Relaxed structures from a DFT study of Ag on Ga's site in GaN (P63mc)

They can include metastable forms and reference structures, such as a clean host or a free molecule. Learned potentials proposed many of the starting structures, and made any amorphous part.

A periodic cell (AgGa35N36, charge -2), relaxed in DD-RSH-CAM:
72
Lattice="9.5516 0 0 4.7758 8.2719 0 0 0 10.3689" pbc="T T T"
Ag 9.583 1.863 0.112
N 4.778 4.594 1.949
N 9.554 7.35 1.945
N 3.188 1.833 1.953
N 6.37 1.834 1.953
N 7.962 4.595 1.956
N 11.145 4.596 1.954
N 6.372 7.35 1.956
N 12.737 7.35 1.953
N 9.553 1.835 2.33
Ga 1.598 0.915 2.619
Ga 4.779 0.918 2.574
Ga 7.958 0.914 2.618
Ga 3.181 3.671 2.575
Ga 6.376 3.671 2.577
Ga 9.554 3.679 2.619
Ga 4.778 6.439 2.578
Ga 7.962 6.432 2.576
Ga 11.147 6.432 2.575
N 4.784 0.916 4.533
N 3.195 3.681 4.532
N 6.373 3.68 4.534
N 4.784 6.433 4.535
N 7.972 6.439 4.534
N 11.147 6.439 4.533
N 1.638 0.901 4.586
N 7.93 0.901 4.586
N 9.561 3.722 4.587
Ga 9.559 1.841 5.124
Ga 3.204 1.842 5.188
Ga 6.363 1.841 5.188
Ga 4.783 4.598 5.18
Ga 7.96 4.608 5.188
Ga 11.159 4.608 5.188
Ga 6.38 7.345 5.188
Ga 12.737 7.345 5.189
Ga 9.559 7.355 5.189
N 3.205 1.85 7.119
N 6.351 1.848 7.12
N 9.553 1.836 7.09
N 4.778 4.594 7.133
N 7.94 4.602 7.119
N 11.168 4.602 7.12
N 6.367 7.327 7.12
N 12.739 7.328 7.12
N 9.554 7.351 7.145
Ga 1.597 0.916 7.758
Ga 4.778 0.925 7.803
Ga 7.96 0.916 7.761
Ga 3.185 3.673 7.78
Ga 6.372 3.673 7.78
Ga 9.554 3.678 7.757
Ga 4.778 6.434 7.78
Ga 7.956 6.428 7.804
Ga 11.152 6.428 7.803
N 1.803 0.798 9.611
N 7.782 0.814 9.618
N 9.555 3.924 9.609
N 4.785 0.933 9.746
N 3.195 3.68 9.732
N 6.37 3.679 9.732
N 4.781 6.431 9.732
N 7.956 6.43 9.744
N 11.162 6.431 9.745
Ga 3.173 1.822 10.349
Ga 6.395 1.822 10.349
Ga 9.557 7.353 10.342
Ga 12.738 7.382 10.349
Ga 4.782 4.597 10.358
Ga 7.986 4.59 10.352
Ga 11.128 4.591 10.35
Ga 6.378 7.377 10.352

A periodic cell (AgGa35N36, charge -1, net moment 1 μB), relaxed in DD-RSH-CAM:
72
Lattice="9.5516 0 0 4.7758 8.2719 0 0 0 10.3689" pbc="T T T"
Ga 6.371 1.86 0.006
Ga 12.756 7.336 0.006
Ag 9.566 1.836 0.055
N 3.184 1.831 1.949
N 9.557 7.353 1.945
N 6.375 1.835 1.958
N 4.777 4.592 1.952
N 7.964 4.598 1.958
N 11.142 4.596 1.95
N 6.373 7.353 1.957
N 12.739 7.356 1.959
N 9.55 1.837 2.268
Ga 1.596 0.914 2.627
Ga 4.777 0.918 2.58
Ga 7.959 0.916 2.639
Ga 3.179 3.671 2.577
Ga 6.377 3.677 2.584
Ga 9.552 3.683 2.627
Ga 4.783 6.436 2.583
Ga 7.965 6.434 2.581
Ga 11.146 6.431 2.58
N 4.787 0.92 4.535
N 3.195 3.68 4.532
N 6.373 3.679 4.537
N 4.783 6.433 4.536
N 7.972 6.439 4.534
N 11.152 6.439 4.535
N 1.627 0.907 4.587
N 7.943 0.907 4.596
N 9.56 3.712 4.587
Ga 9.563 1.845 5.149
Ga 3.203 1.843 5.181
Ga 6.365 1.844 5.187
Ga 4.783 4.597 5.178
Ga 7.96 4.608 5.184
Ga 11.159 4.606 5.182
Ga 6.38 7.344 5.182
Ga 12.741 7.344 5.187
Ga 9.56 7.355 5.178
N 3.205 1.849 7.12
N 6.359 1.846 7.13
N 9.563 1.842 7.12
N 4.778 4.591 7.133
N 7.943 4.603 7.118
N 11.167 4.602 7.12
N 6.369 7.328 7.116
N 12.742 7.334 7.129
N 9.557 7.35 7.135
Ga 1.611 0.906 7.745
Ga 7.968 0.918 7.72
Ga 4.777 0.919 7.779
Ga 3.186 3.675 7.777
Ga 6.373 3.68 7.775
Ga 9.554 3.696 7.756
Ga 4.784 6.429 7.774
Ga 7.96 6.43 7.788
Ga 11.149 6.428 7.783
N 1.772 0.798 9.626
N 7.818 0.828 9.638
N 9.543 3.898 9.631
N 4.802 0.925 9.73
N 3.191 3.677 9.731
N 6.375 3.687 9.73
N 4.791 6.428 9.729
N 7.969 6.439 9.731
N 11.165 6.451 9.732
Ga 3.186 1.828 10.356
Ga 4.779 4.594 10.366
Ga 7.976 4.613 10.363
Ga 11.136 4.603 10.355
Ga 6.39 7.35 10.363
Ga 9.557 7.351 10.354
